Relaxed structures: BN

Films of BN with (11-20) faces were cut to different thicknesses. Each has the bulk's composition, and bare surfaces. The in-plane lattice was held at the bulk's, and all atoms relaxed.

The (11-20) surface of BN (P63mc), 5.1 Å film, relaxed in PBEsol (VASP):
16
Lattice="4.205 0 0 0 4.4041 0 0 0 16.8136" pbc="T T F"
N 2.707 0.68 6.548
N 0.604 3.724 6.548
B 4.109 0.576 6.721
B 2.006 3.828 6.721
N 0.544 1.485 7.721
B 2.102 1.485 7.691
N 2.646 2.919 7.721
B 4.204 2.919 7.691
N 2.646 0.717 9.093
B 4.204 0.717 9.122
N 0.544 3.687 9.093
B 2.102 3.687 9.122
B 2.006 1.626 10.092
B 4.109 2.778 10.092
N 0.604 1.522 10.265
N 2.707 2.882 10.265

The (11-20) surface of BN (P63mc), 7.6 Å film, relaxed in PBEsol (VASP):
24
Lattice="4.205 0 0 0 4.4041 0 0 0 19.356" pbc="T T F"
N 2.706 0.683 6.543
N 0.604 3.721 6.543
B 4.106 0.574 6.711
B 2.004 3.83 6.711
N 0.54 1.483 7.734
B 2.108 1.476 7.718
B 0.006 2.928 7.718
N 2.642 2.921 7.734
N 2.631 0.737 9.049
N 0.528 3.667 9.049
B 4.203 0.731 9.053
B 2.1 3.673 9.053
N 0.528 1.465 10.307
B 2.1 1.471 10.302
N 2.631 2.939 10.307
B 4.203 2.934 10.302
B 0.006 0.726 11.638
N 2.642 0.719 11.622
N 0.54 3.685 11.622
B 2.108 3.678 11.638
B 2.004 1.628 12.645
B 4.106 2.776 12.645
N 0.604 1.519 12.813
N 2.706 2.885 12.813

The (11-20) surface of BN (P63mc), 10.2 Å film, relaxed in PBEsol (VASP):
32
Lattice="4.205 0 0 0 4.4041 0 0 0 21.8983" pbc="T T F"
N 2.706 0.683 6.541
N 0.604 3.721 6.541
B 4.106 0.574 6.709
B 2.003 3.83 6.709
N 0.54 1.483 7.735
B 2.108 1.475 7.719
B 0.006 2.929 7.719
N 2.642 2.921 7.735
N 2.63 0.738 9.047
N 0.527 3.666 9.047
B 4.202 0.731 9.051
B 2.099 3.673 9.051
N 0.528 1.469 10.309
B 2.103 1.468 10.311
B 0 2.936 10.311
N 2.631 2.935 10.309
B 0 0.734 11.587
N 2.631 0.733 11.589
N 0.528 3.671 11.589
B 2.103 3.67 11.587
B 2.099 1.471 12.848
B 4.202 2.933 12.848
N 0.527 1.464 12.852
N 2.63 2.94 12.852
B 0.006 0.727 14.18
N 2.642 0.719 14.164
N 0.54 3.685 14.164
B 2.108 3.677 14.18
B 2.003 1.628 15.189
B 4.106 2.776 15.189
N 0.604 1.519 15.357
N 2.706 2.885 15.357

The (11-20) surface of BN (P63mc), 12.7 Å film, relaxed in PBEsol (VASP):
40
Lattice="4.205 0 0 0 4.4041 0 0 0 24.4407" pbc="T T F"
N 2.706 0.683 6.541
N 0.604 3.721 6.541
B 4.106 0.574 6.709
B 2.003 3.83 6.709
N 0.539 1.483 7.735
B 2.108 1.475 7.719
B 0.006 2.929 7.719
N 2.642 2.921 7.735
N 2.629 0.739 9.046
N 0.527 3.666 9.046
B 4.202 0.731 9.051
B 2.099 3.673 9.051
N 0.528 1.469 10.31
B 2.103 1.467 10.311
B 0.001 2.937 10.311
N 2.631 2.935 10.31
N 2.63 0.734 11.587
B 4.204 0.733 11.585
N 0.527 3.67 11.587
B 2.101 3.671 11.585
N 0.527 1.468 12.854
B 2.101 1.469 12.856
N 2.63 2.936 12.854
B 4.204 2.935 12.856
B 0.001 0.735 14.129
N 2.631 0.733 14.131
N 0.528 3.671 14.131
B 2.103 3.669 14.129
N 0.527 1.464 15.395
B 2.099 1.471 15.39
N 2.629 2.941 15.395
B 4.202 2.933 15.39
B 0.006 0.727 16.722
N 2.642 0.719 16.706
N 0.539 3.685 16.706
B 2.108 3.677 16.722
B 2.003 1.628 17.731
B 4.106 2.776 17.731
N 0.604 1.519 17.9
N 2.706 2.885 17.9
